Relaxed structures: Li3FeF6

One point defect at a time was put into Li3FeF6: Li vacancy (site 1 of 2); F vacancy; O interstitial. The perfect cell has 30 atoms. Its lattice was held, and the atoms relaxed.

A neutral Li vacancy (site 1 of 2) in Li3FeF6 (P-31m), 30-atom cell, spin-polarized, relaxed in LDA (VASP):
{"group": "R32", "cell": {"a": 8.224, "c": 14.266}, "sites": [["F", "18f", 0.0936, 0.5543, 0.2562], ["F", "18f", 0.0993, 0.5606, 0.9131], ["F", "18f", 0.104, 0.8761, 0.9109], ["Fe", "9d", 0, 0.6732, 0], ["Li", "6c", 0, 0, 0.1719], ["Li", "9e", 0, 0.3286, 0.5], ["Li", "9e", 0, 0.6813, 0.5]]}

A neutral F vacancy in Li3FeF6 (P-31m), 30-atom cell, spin-polarized, relaxed in LDA (VASP):
29
Lattice="4.7479 0 4.7555 -2.3739 4.1118 4.7555 -2.3739 -4.1118 4.7555" pbc="T T T"
Li 0.013 -0.023 2.414
F -1.589 -2.892 3.503
F 0.756 -1.309 3.478
F 3.299 -0.07 3.503
F -1.516 0.009 3.506
F 0.75 1.318 3.506
Fe 0.004 -0.007 4.74
F -0.72 -1.333 5.983
F 1.514 -0.042 5.983
F -0.742 1.286 6.007
Li -2.207 -1.33 7.042
Li 2.255 1.246 7.042
Li 0.003 -2.755 7.075
Li 2.385 -1.38 7.075
Li 0.019 -0.032 7.133
Li -2.34 1.368 7.119
Li -0.015 2.711 7.119
F 0.784 -1.359 8.274
F -1.486 -0.049 8.254
F 0.785 1.262 8.254
Fe 0.025 -0.043 9.512
Fe 2.209 -3.827 9.626
F -3.314 0.055 10.724
F -0.745 1.291 10.74
F 1.61 2.898 10.724
F -0.723 -1.312 10.853
F 1.498 -0.03 10.853
F 1.539 -2.666 10.952
Li -0.047 0.081 11.864
